Relaxed structures: Zr2TiNi4Sb4

In Zr2TiNi4Sb4, one Sb atom in 12 (site 1 of 2) was replaced by P, Pb or Bi. All runs used one cell of 33 atoms, in which the atoms and the lattice relaxed.

Zr2TiNi4Sb4 (I-42m), relaxed in r2SCAN:
{"group": "I-42m", "cell": {"a": 6.007, "c": 11.906}, "sites": [["Ni", "8i", 0.234, 0.234, 0.6255], ["Sb", "4c", 0, 0.5, 0], ["Sb", "4e", 0, 0, 0.2366], ["Ti", "2b", 0, 0, 0.5], ["Zr", "4d", 0, 0.5, 0.25]]}

Zr2TiNi4Sb4 (I-42m), relaxed in PBEsol:
{"group": "I-42m", "cell": {"a": 5.964, "c": 11.825}, "sites": [["Ni", "8i", 0.2343, 0.2343, 0.8746], ["Sb", "4c", 0, 0.5, 0], ["Sb", "4e", 0, 0, 0.2642], ["Ti", "2a", 0, 0, 0], ["Zr", "4d", 0, 0.5, 0.25]]}

P substituting for Sb (site 1 of 2) in Zr2TiNi4Sb4 (I-42m), 1 in 12, relaxed in r2SCAN:
33
Lattice="-2.9875 3.0038 -5.8896 2.9875 -3.0038 -5.8896 -5.9648 -12.005 0" pbc="T T T"
Ni -4.592 -7.405 -10.281
Ni -1.386 -4.59 -10.319
Sb -3.016 -9.016 -8.989
Sb -2.984 -3 -9.017
Zr 0.035 -2.989 -8.861
Zr -2.985 -5.996 -8.848
Sb -5.949 -12.013 -8.676
Zr -5.966 -9.003 -8.72
Ni -1.605 -7.608 -7.377
Ni -4.398 -4.394 -7.384
Ni -1.57 -1.607 -7.384
Ni -4.455 -10.385 -7.263
Sb -2.979 -12.007 -5.855
Ti -8.867 -8.991 -5.881
P -5.966 -9.003 -5.868
Ti -3.065 -9.014 -5.881
Sb -0.019 -9.01 -5.9
Sb -3.019 -6.011 -5.907
Ti -2.984 -3 -5.906
Sb 0.026 -2.998 -5.9
Sb -2.949 0.01 -5.907
Ni -7.443 -10.354 -4.496
Ni -4.49 -7.652 -4.496
Ni -4.354 -13.605 -4.391
Ni -1.595 -4.415 -4.429
Sb -5.929 -11.993 -3.099
Zr -5.966 -9.003 -2.964
Zr -3.016 -6.015 -2.972
Zr 0.005 -3.008 -2.958
Sb -2.997 -8.996 -2.786
Sb -2.984 -3 -2.783
Ni -1.376 -1.397 -1.487
Ni -4.491 -10.624 -1.374

P substituting for Sb (site 1 of 2) in Zr2TiNi4Sb4 (I-42m), 1 in 12, relaxed in PBEsol:
33
Lattice="-2.966 2.9828 -5.8502 2.966 -2.9828 -5.8502 -5.9213 -11.9205 0" pbc="T T T"
Ni -1.377 -4.556 -10.251
Ni -4.557 -7.354 -10.213
Sb -2.962 -2.979 -8.967
Sb -2.995 -8.955 -8.936
Zr -2.964 -5.954 -8.789
Zr 0.037 -2.968 -8.803
Zr -5.923 -8.939 -8.664
Sb -5.903 -11.93 -8.61
Ni -1.593 -7.553 -7.326
Ni -4.368 -4.364 -7.335
Ni -1.557 -1.595 -7.335
Ni -4.429 -10.313 -7.209
Sb -0.019 -8.947 -5.861
Sb -3 -5.969 -5.867
Ti -2.962 -2.979 -5.867
Sb 0.027 -2.977 -5.861
Sb -2.925 0.01 -5.867
Sb -2.957 -11.922 -5.816
Ti -8.804 -8.93 -5.841
P -5.923 -8.939 -5.828
Ti -3.042 -8.949 -5.841
Ni -7.382 -10.283 -4.469
Ni -4.464 -7.596 -4.469
Ni -4.323 -13.508 -4.363
Ni -1.582 -4.385 -4.401
Sb -5.885 -11.907 -3.086
Zr -2.996 -5.973 -2.953
Zr -5.923 -8.939 -2.938
Zr 0.005 -2.987 -2.939
Sb -2.977 -8.931 -2.76
Sb -2.962 -2.979 -2.755
Ni -1.366 -1.388 -1.476
Ni -4.451 -10.548 -1.359

Pb substituting for Sb (site 1 of 2) in Zr2TiNi4Sb4 (I-42m), 1 in 12, relaxed in r2SCAN:
33
Lattice="-3.0081 2.9956 -5.9936 3.0081 -2.9956 -5.9936 -6.0212 -11.9874 0" pbc="T T T"
Ni -4.603 -7.391 -10.489
Ni -1.411 -4.596 -10.475
Sb -2.992 -8.988 -9.174
Sb -3.01 -2.997 -9.14
Zr -6.02 -8.991 -9.019
Zr -3.009 -6.001 -8.984
Zr -0.015 -2.994 -8.975
Sb -6.032 -11.973 -8.812
Ni -4.363 -10.392 -7.552
Ni -1.593 -7.588 -7.496
Ni -4.404 -4.401 -7.484
Ni -1.615 -1.593 -7.484
Sb -3.012 -11.987 -6.004
Pb -6.02 -8.991 -6.002
Ti -2.984 -8.988 -5.997
Sb -2.994 -5.999 -5.988
Sb -6.009 -2.996 -5.989
Ti -3.01 -2.997 -5.983
Sb -0.01 -2.999 -5.989
Ti 2.981 -2.997 -5.997
Sb -3.026 0.004 -5.988
Ni -4.348 -7.579 -4.452
Ni -1.601 -4.394 -4.482
Ni 1.592 -1.599 -4.496
Ni -1.672 1.585 -4.452
Sb -0.02 -0.002 -3.18
Zr -6.02 -8.991 -3.012
Zr -2.996 -5.996 -2.982
Zr -0.003 -2.989 -2.99
Sb -3.001 -9.004 -2.819
Sb -3.01 -2.997 -2.838
Ni -4.669 -10.586 -1.559
Ni -1.419 -1.403 -1.503

Pb substituting for Sb (site 1 of 2) in Zr2TiNi4Sb4 (I-42m), 1 in 12, relaxed in PBEsol:
33
Lattice="-2.9863 2.9746 -5.9554 2.9863 -2.9746 -5.9554 -5.9775 -11.9032 0" pbc="T T T"
Ni -4.569 -7.341 -10.423
Ni -1.402 -4.562 -10.409
Sb -2.971 -8.924 -9.124
Sb -2.988 -2.976 -9.092
Zr -5.977 -8.928 -8.961
Zr -2.987 -5.958 -8.927
Zr -0.015 -2.974 -8.919
Sb -5.987 -11.89 -8.747
Ni -4.336 -10.32 -7.5
Ni -1.58 -7.533 -7.448
Ni -4.374 -4.372 -7.436
Ni -1.602 -1.581 -7.436
Sb -2.99 -11.902 -5.965
Pb -5.977 -8.928 -5.963
Ti -2.964 -8.925 -5.959
Sb -2.972 -5.955 -5.95
Sb -5.966 -2.974 -5.951
Sb -0.01 -2.978 -5.951
Ti 2.96 -2.976 -5.959
Sb -3.004 0.003 -5.95
Ti -2.988 -2.976 -5.946
Ni -1.587 -4.365 -4.454
Ni 1.579 -1.586 -4.468
Ni -4.321 -7.524 -4.426
Ni -1.655 1.572 -4.426
Sb -0.019 -0.002 -3.169
Zr -5.977 -8.928 -2.991
Zr -2.975 -5.953 -2.964
Zr -0.002 -2.969 -2.972
Sb -2.98 -8.94 -2.791
Sb -2.988 -2.976 -2.81
Ni -4.631 -10.51 -1.545
Ni -1.409 -1.394 -1.492

Bi substituting for Sb (site 1 of 2) in Zr2TiNi4Sb4 (I-42m), 1 in 12, relaxed in r2SCAN:
33
Lattice="-3.0099 3.0056 -5.9713 3.0099 -3.0056 -5.9713 -6.0191 -12.0216 0" pbc="T T T"
Ni -4.606 -7.417 -10.448
Ni -1.411 -4.609 -10.438
Sb -2.999 -9.012 -9.119
Sb -3.01 -3.005 -9.112
Zr -6.019 -9.016 -8.985
Zr -3.009 -6.012 -8.951
Zr -0.011 -3.011 -8.948
Sb -0.005 0.001 -8.798
Ni -4.388 -10.439 -7.506
Ni -1.595 -7.608 -7.465
Ni -4.411 -4.413 -7.465
Ni -1.608 -1.598 -7.465
Sb -3.009 -12.022 -5.981
Bi -6.019 -9.016 -5.979
Ti -2.982 -9.013 -5.974
Sb -2.997 -6.006 -5.966
Sb -6.012 -3.005 -5.968
Ti -3.01 -3.005 -5.967
Sb -0.007 -3.005 -5.968
Ti 2.983 -3.009 -5.974
Sb -3.022 -0.004 -5.966
Ni -1.598 -4.407 -4.467
Ni 1.597 -1.599 -4.477
Ni -4.38 -7.586 -4.447
Ni -1.64 1.575 -4.447
Sb -0.011 -0.005 -3.148
Zr -6.019 -9.016 -2.986
Zr -2.999 -6.006 -2.976
Zr -0.001 -3.004 -2.98
Sb -3.005 -9.018 -2.827
Sb -3.01 -3.005 -2.827
Ni -4.64 -10.599 -1.535
Ni -1.414 -1.408 -1.494

Bi substituting for Sb (site 1 of 2) in Zr2TiNi4Sb4 (I-42m), 1 in 12, relaxed in PBEsol:
33
Lattice="-2.9886 2.9842 -5.9319 2.9886 -2.9842 -5.9319 -5.9757 -11.9353 0" pbc="T T T"
Ni -4.571 -7.365 -10.38
Ni -1.402 -4.574 -10.37
Sb -2.977 -8.946 -9.069
Sb -2.988 -2.984 -9.062
Zr -5.976 -8.951 -8.925
Zr -2.987 -5.969 -8.892
Zr -0.011 -2.989 -8.888
Sb -0.005 0.002 -8.73
Ni -4.358 -10.364 -7.456
Ni -1.582 -7.552 -7.416
Ni -4.381 -4.383 -7.415
Ni -1.595 -1.584 -7.415
Sb -2.987 -11.936 -5.942
Bi -5.976 -8.951 -5.939
Ti -2.961 -8.948 -5.934
Sb -2.975 -5.963 -5.927
Sb -5.969 -2.983 -5.928
Ti -2.988 -2.984 -5.927
Sb -0.007 -2.984 -5.928
Ti 2.962 -2.987 -5.934
Sb -3.001 -0.004 -5.927
Ni -4.35 -7.531 -4.418
Ni -1.585 -4.377 -4.438
Ni 1.584 -1.586 -4.448
Ni -1.626 1.563 -4.418
Sb -0.011 -0.005 -3.137
Zr -5.976 -8.951 -2.967
Zr -2.977 -5.962 -2.957
Zr -0.001 -2.982 -2.961
Sb -2.983 -8.953 -2.798
Sb -2.988 -2.984 -2.799
Ni -4.605 -10.523 -1.524
Ni -1.406 -1.4 -1.484
